Relaxed structures: Cd3HgTe4

One point defect at a time was put into Cd3HgTe4: Te vacancy (next to 3 Cd and 1 Hg); Te vacancy (next to 2 Cd and 2 Hg); Cd-on-Hg antisite. The perfect cell has 32 atoms. Its lattice was held, and the atoms relaxed.

Cd3HgTe4 (Pmm2), relaxed in PBEsol+D3 (SIESTA):
{"group": "Pmm2", "cell": {"a": 4.573, "b": 9.126, "c": 6.424}, "sites": [["Cd", "1a", 0, 0, 0.9979], ["Cd", "2h", 0.5, 0.2478, 0.5003], ["Hg", "1b", 0, 0.5, 0.0028], ["Te", "1c", 0.5, 0, 0.2471], ["Te", "1d", 0.5, 0.5, 0.2533], ["Te", "2g", 0, 0.2502, 0.7492]]}

A neutral Te vacancy (next to 3 Cd and 1 Hg) in Cd3HgTe4 (Pmm2), 32-atom cell, relaxed in HSE06 (our DFT code):
31
Lattice="0 9.288 -6.5535 0 -9.288 -6.5535 -9.2961 0 -6.5535" pbc="T T T"
Cd -7.094 -2.204 -16.532
Te -6.997 -4.505 -14.766
Te -6.918 0.096 -14.829
Te -7.199 4.691 -14.658
Cd -4.658 0.009 -13.078
Cd 0 -0.036 -13.009
Te -4.627 2.444 -11.588
Te -4.65 -2.292 -11.462
Cd -2.202 -2.204 -9.979
Cd -6.936 -6.766 -9.856
Cd -2.36 2.522 -9.856
Cd -6.965 -2.376 -9.817
Cd -2.331 6.912 -9.817
Cd -2.831 -6.898 -9.52
Cd -6.465 2.39 -9.52
Te -2.378 0.096 -8.276
Te -2.313 -9.277 -8.187
Te -2.299 -4.505 -8.213
Te -6.983 0.011 -8.187
Te -2.097 4.691 -8.104
Hg -4.778 -4.44 -6.783
Cd 0 -0.099 -6.807
Hg -4.518 4.848 -6.783
Hg 0 -4.62 -6.494
Cd -4.638 0.009 -6.525
Hg 0 2.802 -5.905
Te 0 6.799 -5.102
Te -4.669 2.444 -5.034
Te 0 -6.934 -4.91
Te -4.646 -2.292 -4.908
Te 0 -2.209 -4.938

A neutral Te vacancy (next to 3 Cd and 1 Hg) in Cd3HgTe4 (Pmm2), 32-atom cell, relaxed in PBEsol (our DFT code):
31
Lattice="0 9.1909 -6.4766 0 -9.1909 -6.4766 -9.2056 0 -6.4766" pbc="T T T"
Cd -7.049 -2.185 -16.34
Te -6.859 0.084 -14.654
Te -6.924 -4.453 -14.588
Te -2.287 -0.004 -14.549
Te -7.171 4.636 -14.467
Cd -4.623 -0.013 -12.926
Cd 0 -0.057 -12.837
Te -4.582 2.409 -11.46
Te -4.603 -2.28 -11.3
Te 0 2.314 -11.311
Te -4.602 6.911 -11.3
Cd -2.157 -2.185 -9.864
Cd -6.858 -6.709 -9.73
Cd -6.923 -2.347 -9.703
Cd -2.348 2.481 -9.73
Cd -2.282 6.844 -9.703
Cd -2.81 -6.834 -9.396
Cd -6.396 2.357 -9.396
Te -2.347 0.084 -8.178
Te -2.281 -4.453 -8.112
Te -6.918 -0.004 -8.073
Te -2.034 4.636 -7.991
Hg -4.739 -4.406 -6.69
Cd 0 0.069 -6.653
Hg -4.467 4.785 -6.69
Hg 0 -4.563 -6.405
Cd -4.583 -0.013 -6.449
Hg 0 2.877 -6.086
Te 0 6.649 -5.086
Te -4.623 2.409 -4.984
Te 0 -2.141 -4.898

A neutral Te vacancy (next to 3 Cd and 1 Hg) in Cd3HgTe4 (Pmm2), 32-atom cell, relaxed in r2SCAN (our DFT code):
31
Lattice="0 9.2826 -6.5468 0 -9.2826 -6.5468 -9.2971 0 -6.5468" pbc="T T T"
Cd -7.1 -2.187 -16.522
Te -7.022 -4.502 -14.771
Te -6.912 0.106 -14.808
Te -7.239 4.683 -14.629
Cd -4.651 0.015 -13.047
Cd 0 -0.049 -13.01
Te -4.631 2.463 -11.592
Te -4.652 -2.299 -11.448
Te 0 2.326 -11.438
Cd -2.197 -2.187 -9.975
Cd -6.921 -6.75 -9.849
Cd -6.965 -2.385 -9.8
Cd -2.377 2.532 -9.849
Cd -2.332 6.897 -9.8
Cd -2.813 -6.896 -9.539
Cd -6.484 2.386 -9.539
Te -2.385 0.106 -8.262
Te -2.275 -4.502 -8.224
Te -6.982 0.011 -8.185
Te -2.058 4.683 -8.082
Hg -4.774 -4.406 -6.851
Hg -4.524 4.876 -6.851
Cd 0 -0.102 -6.814
Cd -4.647 0.015 -6.5
Hg 0 -4.625 -6.447
Hg 0 2.716 -5.706
Te 0 6.779 -5.107
Te -4.666 2.463 -5.045
Te -4.645 -2.299 -4.901
Te 0 -2.194 -4.925
Te -2.316 0.011 -1.638

A neutral Te vacancy (next to 2 Cd and 2 Hg) in Cd3HgTe4 (Pmm2), 32-atom cell, relaxed in HSE06 (our DFT code):
{"group": "Fmm2", "cell": {"a": 18.576, "b": 18.592, "c": 13.107}, "sites": [["Cd", "8d", 0.1284, 0, 0.6277], ["Cd", "8d", 0.152, 0, 0.0971], ["Cd", "16e", 0.119, 0.2485, 0.6308], ["Cd", "16e", 0.2469, 0.1301, 0.3787], ["Hg", "8c", 0, 0.0743, 0.3774], ["Hg", "8c", 0, 0.1309, 0.8617], ["Te", "4a", 0, 0, 0.749], ["Te", "8b", 0.25, 0.25, 0.2465], ["Te", "8c", 0, 0.2339, 0.2621], ["Te", "8d", 0.2486, 0, 0.2587], ["Te", "16e", 0.1229, 0.1247, 0.503], ["Te", "16e", 0.1236, 0.1283, 0.9973]]}

A neutral Te vacancy (next to 2 Cd and 2 Hg) in Cd3HgTe4 (Pmm2), 32-atom cell, relaxed in PBEsol (our DFT code):
{"group": "Fmm2", "cell": {"a": 18.382, "b": 18.411, "c": 12.953}, "sites": [["Cd", "8d", 0.1291, 0, 0.6271], ["Cd", "8d", 0.1521, 0, 0.0983], ["Cd", "16e", 0.1184, 0.2481, 0.6314], ["Cd", "16e", 0.2464, 0.1304, 0.3799], ["Hg", "8c", 0, 0.075, 0.3698], ["Hg", "8c", 0, 0.1307, 0.8627], ["Te", "4a", 0, 0, 0.7477], ["Te", "8b", 0.25, 0.25, 0.2461], ["Te", "8c", 0, 0.2316, 0.2643], ["Te", "8d", 0.2489, 0, 0.2606], ["Te", "16e", 0.1211, 0.1246, 0.5022], ["Te", "16e", 0.1239, 0.1288, 0.9979]]}

A neutral Te vacancy (next to 2 Cd and 2 Hg) in Cd3HgTe4 (Pmm2), 32-atom cell, relaxed in r2SCAN (our DFT code):
{"group": "Fmm2", "cell": {"a": 18.565, "b": 18.594, "c": 13.094}, "sites": [["Cd", "8d", 0.1291, 0, 0.6275], ["Cd", "8d", 0.152, 0, 0.0982], ["Cd", "16e", 0.1189, 0.2482, 0.6309], ["Cd", "16e", 0.2468, 0.1303, 0.38], ["Hg", "8c", 0, 0.0741, 0.3717], ["Hg", "8c", 0, 0.1311, 0.8608], ["Te", "4a", 0, 0, 0.7481], ["Te", "8b", 0.25, 0.25, 0.2467], ["Te", "8c", 0, 0.2327, 0.2625], ["Te", "8d", 0.2484, 0, 0.2602], ["Te", "16e", 0.122, 0.1246, 0.5029], ["Te", "16e", 0.1235, 0.1283, 0.9981]]}

A neutral Te vacancy (next to 2 Cd and 2 Hg) in Cd3HgTe4 (Pmm2), 32-atom cell, relaxed in PBEsol+D3 (SIESTA):
{"group": "Fmm2", "cell": {"a": 18.251, "b": 18.293, "c": 12.848}, "sites": [["Cd", "8d", 0.1307, 0, 0.6217], ["Cd", "8d", 0.1328, 0, 0.129], ["Cd", "16e", 0.1184, 0.2442, 0.6279], ["Cd", "16e", 0.2467, 0.1302, 0.3855], ["Hg", "8c", 0, 0.0759, 0.3341], ["Hg", "8c", 0, 0.128, 0.8693], ["Te", "4a", 0, 0, 0.746], ["Te", "8b", 0.25, 0.25, 0.2472], ["Te", "8c", 0, 0.2334, 0.2636], ["Te", "8d", 0.2489, 0, 0.7636], ["Te", "16e", 0.1141, 0.1225, 0.4927], ["Te", "16e", 0.1229, 0.1263, 0.0058]]}

A neutral Cd-on-Hg antisite in Cd3HgTe4 (Pmm2), 32-atom cell, relaxed in HSE06 (our DFT code):
{"group": "Fmm2", "cell": {"a": 18.576, "b": 18.592, "c": 13.107}, "sites": [["Cd", "4a", 0, 0, 0.2504], ["Cd", "8b", 0.25, 0.25, 0.2497], ["Cd", "8d", 0.2499, 0, 0.7499], ["Cd", "16e", 0.1249, 0.1251, 0.9999], ["Cd", "16e", 0.1251, 0.125, 0.5], ["Hg", "4a", 0, 0, 0.7499], ["Hg", "8c", 0, 0.25, 0.25], ["Te", "8c", 0, 0.1248, 0.125], ["Te", "8c", 0, 0.125, 0.625], ["Te", "8d", 0.125, 0, 0.8751], ["Te", "8d", 0.125, 0, 0.3752], ["Te", "16e", 0.1251, 0.25, 0.3751], ["Te", "16e", 0.2499, 0.125, 0.125]]}

A neutral Cd-on-Hg antisite in Cd3HgTe4 (Pmm2), 32-atom cell, relaxed in PBEsol (our DFT code):
{"group": "Fmm2", "cell": {"a": 18.382, "b": 18.411, "c": 12.953}, "sites": [["Cd", "4a", 0, 0, 0.2503], ["Cd", "8b", 0.25, 0.25, 0.2498], ["Cd", "8d", 0.2499, 0, 0.2499], ["Cd", "16e", 0.125, 0.125, 0.9999], ["Cd", "16e", 0.1252, 0.125, 0.4999], ["Hg", "4a", 0, 0, 0.7496], ["Hg", "8c", 0, 0.2499, 0.2499], ["Te", "8c", 0, 0.1245, 0.1247], ["Te", "8c", 0, 0.1251, 0.6243], ["Te", "8d", 0.125, 0, 0.3752], ["Te", "8d", 0.1253, 0, 0.8753], ["Te", "16e", 0.1253, 0.25, 0.8755], ["Te", "16e", 0.25, 0.125, 0.1252]]}

A neutral Cd-on-Hg antisite in Cd3HgTe4 (Pmm2), 32-atom cell, relaxed in r2SCAN (our DFT code):
{"group": "Fmm2", "cell": {"a": 18.565, "b": 18.594, "c": 13.094}, "sites": [["Cd", "4a", 0, 0, 0.2504], ["Cd", "8b", 0.25, 0.25, 0.2496], ["Cd", "8d", 0.25, 0, 0.2498], ["Cd", "16e", 0.1249, 0.125, 0.9999], ["Cd", "16e", 0.1252, 0.1249, 0.5], ["Hg", "4a", 0, 0, 0.7498], ["Hg", "8c", 0, 0.2499, 0.2499], ["Te", "8c", 0, 0.1245, 0.1248], ["Te", "8c", 0, 0.1251, 0.6244], ["Te", "8d", 0.125, 0, 0.3752], ["Te", "8d", 0.1253, 0, 0.8754], ["Te", "16e", 0.1254, 0.25, 0.3754], ["Te", "16e", 0.2499, 0.125, 0.1251]]}

A neutral Cd-on-Hg antisite in Cd3HgTe4 (Pmm2), 32-atom cell, relaxed in PBEsol+D3 (SIESTA):
{"group": "Fmm2", "cell": {"a": 18.251, "b": 18.293, "c": 12.848}, "sites": [["Cd", "4a", 0, 0, 0.2496], ["Cd", "8b", 0.25, 0.25, 0.2509], ["Cd", "8d", 0.2495, 0, 0.2504], ["Cd", "16e", 0.1255, 0.1251, 0.4995], ["Cd", "16e", 0.126, 0.1244, 0.0002], ["Hg", "4a", 0, 0, 0.7482], ["Hg", "8c", 0, 0.249, 0.2492], ["Te", "8c", 0, 0.1242, 0.1238], ["Te", "8c", 0, 0.1256, 0.624], ["Te", "8d", 0.1247, 0, 0.3753], ["Te", "8d", 0.1251, 0, 0.8748], ["Te", "16e", 0.125, 0.2496, 0.8757], ["Te", "16e", 0.2497, 0.1251, 0.626]]}
